SrFe2P2O8 (R-3)

The starting structure is that of BaNi2As2O8 (R-3), with Ni replaced by Fe, As replaced by P, and Ba replaced by Sr.

Method
VASP relaxed the atoms and the lattice in PBE+U, with PBE PAW potentials (O, P, Fe_pv, Sr_sv), a 520 eV cutoff, Gaussian smearing of 0.05 eV, U = 5.3 eV on Fe d and 5×5×5 k-points along the computed cell's own vectors. r2SCAN was run once at that geometry, with no U, from the same starting spins. The spins are collinear and spin–orbit coupling is left out, so no moment has an orbital part. An atom's moment is the part within a sphere round it, so the atoms' moments needn't add up to the cell's. In a test, such moments on V to Ni lay typically 0.2 to 0.4 μB from measured ordered moments. In a test, a search of spin orders like the one below ended with antiparallel spins for three in four known antiferromagnets, and with parallel ones for seven in eight ferromagnets.

Computing times, on virtual CPUs of a shared Intel Xeon server
Method | k-points | Work | Runs | Total CPU time
PBE+U (VASP) | 5×5×5 | 1 cell of 13 atoms, relaxed | 6 | 2.1 h
r2SCAN (VASP) | 5×5×5 | 1 cell of 13 atoms, fixed geometry | 1 | 16 min
A total includes any relaxation, mostly from another method's geometry, and further runs for band edges, spin states, other properties or references, whose cells and meshes can differ.

The PBE+U formation energy is against the pure elements, each relaxed by the same method but with no U on Fe. It includes the fitted corrections of Wang et al. (2021) that the Materials Project uses: −0.687 eV for each O and −2.256 eV for each Fe. In a test on known compounds, such values lay typically 0.05 eV per atom from measured enthalpies, and over 0.18 in one case of ten. It doesn't show whether the crystal is stable against other compounds.

Structure
The crystal is trigonal (R-3). Its 13-atom cell in JSON:
{"lattice_angstrom": [[2.4425, 4.2306, 0.0], [-2.4425, 4.2306, 0.0], [0.0, -2.8204, 7.5846]], "species": ["O", "O", "O", "O", "O", "O", "O", "O", "P", "P", "Fe", "Fe", "Sr"], "fractional": [[0.146, 0.146, 0.438], [0.854, 0.854, 0.562], [0.9286, 0.2541, 0.8321], [0.6495, 0.9286, 0.8321], [0.2541, 0.6495, 0.8321], [0.0714, 0.7459, 0.1679], [0.3505, 0.0714, 0.1679], [0.7459, 0.3505, 0.1679], [0.921, 0.921, 0.7629], [0.079, 0.079, 0.2371], [0.6708, 0.6708, 0.0123], [0.3292, 0.3292, 0.9877], [0.5, 0.5, 0.5]]}

Spin moments in μB, in the same order of atoms:
PBE+U: 0.01 0.01 0.05 0.05 0.05 0.05 0.05 0.05 0.01 0.01 3.77 3.77 0.00
r2SCAN: 0.02 0.02 0.08 0.08 0.08 0.08 0.08 0.08 0.01 0.01 3.66 3.66 0.00

Results
Property | Method and value
Net spin moment of the 13-atom cell | PBE+U gives 8.00 μB, r2SCAN gives 8.00 μB
Formation energy | PBE+U gives −2.499 eV/atom
Volume | PBE+U gives 12.06 Å³ per atom

In PBE+U the state given has parallel spins, and a gap at the computed k-points. Its spins started with sizes of 5 μB on Fe. The crystal was first relaxed from a start with parallel spins, and two other patterns of signs were then tried at that geometry. The first state is the one given. The nearest other had antiparallel spins that cancel, and lay within 1 meV per atom of Fe of it, above or below. So small a difference leaves the true order open. The relaxation kept the symmetry of the atoms and their starting spins. Any distortions of under 0.02 Å were then averaged out.